Ga6In2N (Fm-3m)

Ga6In2N was modelled from Sc6In2N (Fm-3m) by replacing Sc by Ga.

Structure relaxed by PBEsol in the program VASP. Also run on that structure: the hybrid HSE06 (VASP). Relaxed separately: the machine-learned potential PET-OMat-S.

Computing times, on virtual CPUs of a shared AMD EPYC server
Method | k-points | One run
PBEsol (VASP) | 6×6×6 | 1.8 min on 1 CPU
TM (VASP) | 6×6×6 | 70 s on 6 CPUs
HSE06 (VASP) | 6×6×6 | 23 min on 16 CPUs
PET-OMat-S | n/a | under 1 s on 1 CPU
One run is the wall time to compute the 9-atom cell from scratch, at fixed geometry with those k-points, plus any analysis of its bands, orbitals and charges, which differs between methods. HSE06 (VASP) takes its exact exchange from every second k-point along each axis.

A machine-learned potential finds that this structure, once disturbed, distorts and gains at least 139 meV per atom. HSE06 tends to make a metal's bands too wide and its moments too large, so a GGA is often nearer to measurement. The density of states is a broadened average over interpolated bands, and can be 20% or more from the value at the Fermi level itself.

Cubic, Fm-3m (No. 225), with a = 8.747 Å
N 4a (0, 0, 0)
Ga 24e (0, 0, 0.248)
In 8c (1/4, 1/4, 1/4)

At 0 K, PBEsol finds almost no stiffness against one strain. In PBEsol it is unstable against its elements.

Property | PBEsol | HSE06 | PET-OMat-S
Formation energy (eV/atom) | 0.166 | n/a | 0.207
Volume per atom (Å³) | 18.59 | n/a | 19.89
Density of states at E_F (states/eV per atom) | 0.36 | 0.29 | n/a

It has no band gap in PBEsol, and the states at the Fermi level are mainly Ga p, Ga s and In p. It has none in HSE06 either. With 8×8×8 k-points in place of 6×6×6, PBEsol gives a density of states at E_F of 0.40 states/eV per atom.